Monoclinic Sn2GeSi5 from first principles

Sn2GeSi5 was modelled from Sn3Si5 (Pm; itself made from Si by substitution) by replacing 33.3% of the Sn by Ge in an ordered pattern.

Structure relaxed by PBE in the program VASP. Also run on that structure: G0W0@PBE (VASP). Relaxed separately: the machine-learned potential MACE-MPA-0.

Computing times, on virtual CPUs of a shared server
Method | k-points | One run
PBE (VASP) | 4×6×3 | 1.9 min on 1 CPU
r2SCAN (VASP) | 4×6×3 | 2.3 min on 1 CPU
HSE06 (VASP) | 3×4×2 | 4 min on 1 CPU
G0W0@PBE (VASP) | 2×3×2 | 8.4 min on 16 CPUs
MACE-MPA-0 | n/a | under 1 s on 1 CPU
One run is the wall time to compute the 8-atom cell from scratch, at fixed geometry with those k-points, plus any analysis of its bands, orbitals and charges, which differs between methods.

The G0W0@PBE gap is rough, as its k-mesh is coarse.

The crystal is monoclinic (Pm). Its primitive cell in JSON:
{"lattice_angstrom": [[5.8058, 0.0, 0.0024], [0.0, 4.0905, 0.0], [0.0035, 0.0, 8.1828]], "species": ["Si", "Si", "Si", "Si", "Si", "Ge", "Sn", "Sn"], "fractional": [[0.7144, 0.0, 0.7541], [0.488, 0.0, 0.9932], [0.2537, 0.5, 0.4927], [0.0386, 0.5, 0.248], [0.2648, 0.5, 0.0073], [0.4875, 0.0, 0.5063], [0.7661, 0.0, 0.2458], [0.9869, 0.5, 0.7526]]}

At 0 K, PBE finds no imaginary vibration at the zone centre. In PBE it is unstable against its elements.

Band gap (eV): PBE gives 0.28, G0W0@PBE gives 0.76
Formation energy (eV/atom): PBE gives 0.099, MACE-MPA-0 gives 0.090
Volume per atom (Å³): PBE gives 24.29, MACE-MPA-0 gives 24.06
Bulk modulus (GPa): PBE gives 67, MACE-MPA-0 gives 74
Shear modulus (GPa): PBE gives 46, MACE-MPA-0 gives 31